Computed properties of YIn3O4F4 (P1)

This crystal was derived from ScOF (P21/c) by replacing Sc by In, then replacing 25% of the In by Lu in an ordered pattern, then replacing Lu by Y.

PBEsol: plane-wave DFT, gave the structure
HSE06: hybrid DFT, at the PBEsol geometry
SevenNet-0: machine-learned potential, relaxed for itself

Computing times, on virtual CPUs of a shared AMD EPYC server
Method | k-points | One run
PBEsol | 7×6×6 | 2.7 min on 1 CPU
r2SCAN | 7×6×6 | 1.8 min on 1 CPU
HSE06 | 7×6×6 | 2.2 min on 6 CPUs
SevenNet-0 | n/a | under 1 s on 1 CPU
One run is the wall time to compute the 12-atom cell from scratch, at fixed geometry with those k-points, plus any analysis of its bands, orbitals and charges, which differs between methods.

The crystal is triclinic (P1). Its primitive cell in POSCAR format:
YIn3O4F4
1.0
5.268 -0.0517 0.11
-0.0519 5.4234 -0.0474
-0.8016 -0.0394 5.4544
O F Y In
4 4 1 3
Direct
0.0392 0.2458 0.0166
0.9549 0.7542 0.9944
0.9619 0.7425 0.4929
0.0285 0.2521 0.5113
0.4394 0.6542 0.1696
0.5748 0.3336 0.8195
0.545 0.1634 0.3102
0.4451 0.8535 0.6689
0.2101 0.5287 0.7859
0.8079 0.4713 0.2235
0.8163 0.021 0.727
0.1771 0.9797 0.2803

At 0 K, r2SCAN in a DFT program finds no imaginary vibration at the zone centre.

Property | Method and value
Band gap (eV) | PBEsol gives 1.64, HSE06 gives 3.19
Formation energy (eV/atom) | PBEsol gives −2.479, SevenNet-0 gives −2.455
Volume per atom (Å³) | PBEsol gives 13.02, SevenNet-0 gives 13.83
Bulk modulus (GPa) | SevenNet-0 gives 64
Harmonic-mean electron mass (m_e) | PBEsol gives 0.313, HSE06 gives 0.348
Shear modulus (GPa) | SevenNet-0 gives 35

In PBEsol the gap is direct; the valence edge is mainly O p. r2SCAN in a DFT program disagrees on the bulk modulus, giving 113 GPa.